Relaxed structures: Ga2PAs

In Ga2PAs, one As atom in 7 was replaced by C, Se or Sb. All runs used one cell of 28 atoms, in which the atoms and the lattice relaxed.

C substituting for As in Ga2PAs (R3m), 1 in 7, relaxed in PBEsol (VASP):
{"group": "R3", "cell": {"a": 10.206, "c": 19.004}, "sites": [["As", "9b", 0.0544, 0.8085, 0.0247], ["As", "9b", 0.1391, 0.4201, 0.3605], ["C", "3a", 0, 0, 0.3593], ["Ga", "3a", 0, 0, 0.4656], ["Ga", "3a", 0, 0, 0.9813], ["Ga", "9b", 0.0447, 0.808, 0.1525], ["Ga", "9b", 0.051, 0.8146, 0.646], ["Ga", "9b", 0.1399, 0.4266, 0.4889], ["Ga", "9b", 0.1729, 0.4675, 0.9875], ["P", "3a", 0, 0, 0.8592], ["P", "9b", 0.0455, 0.8146, 0.5225], ["P", "9b", 0.145, 0.4335, 0.8631]]}

Se substituting for As in Ga2PAs (R3m), 1 in 7, relaxed in PBEsol (VASP):
{"group": "R3", "cell": {"a": 10.417, "c": 19.329}, "sites": [["As", "9b", 0.0489, 0.2375, 0.4524], ["As", "9b", 0.142, 0.7131, 0.7857], ["Ga", "3a", 0, 0, 0.1643], ["Ga", "3a", 0, 0, 0.6535], ["Ga", "9b", 0.0464, 0.2371, 0.3249], ["Ga", "9b", 0.0493, 0.2468, 0.8325], ["Ga", "9b", 0.1428, 0.7149, 0.6584], ["Ga", "9b", 0.1438, 0.7156, 0.1647], ["P", "3a", 0, 0, 0.2862], ["P", "9b", 0.0477, 0.2373, 0.9537], ["P", "9b", 0.1425, 0.7154, 0.2867], ["Se", "3a", 0, 0, 0.7864]]}

Sb substituting for As in Ga2PAs (R3m), 1 in 7, relaxed in PBEsol (VASP):
{"group": "R3", "cell": {"a": 10.441, "c": 19.355}, "sites": [["As", "9b", 0.0452, 0.8102, 0.5905], ["As", "9b", 0.1427, 0.4319, 0.9225], ["Ga", "3a", 0, 0, 0.0568], ["Ga", "3a", 0, 0, 0.5452], ["Ga", "9b", 0.0447, 0.8064, 0.2124], ["Ga", "9b", 0.0487, 0.8102, 0.7176], ["Ga", "9b", 0.1332, 0.4154, 0.5431], ["Ga", "9b", 0.1439, 0.4289, 0.0494], ["P", "3a", 0, 0, 0.4226], ["P", "9b", 0.048, 0.8081, 0.0908], ["P", "9b", 0.1415, 0.426, 0.4217], ["Sb", "3a", 0, 0, 0.9231]]}
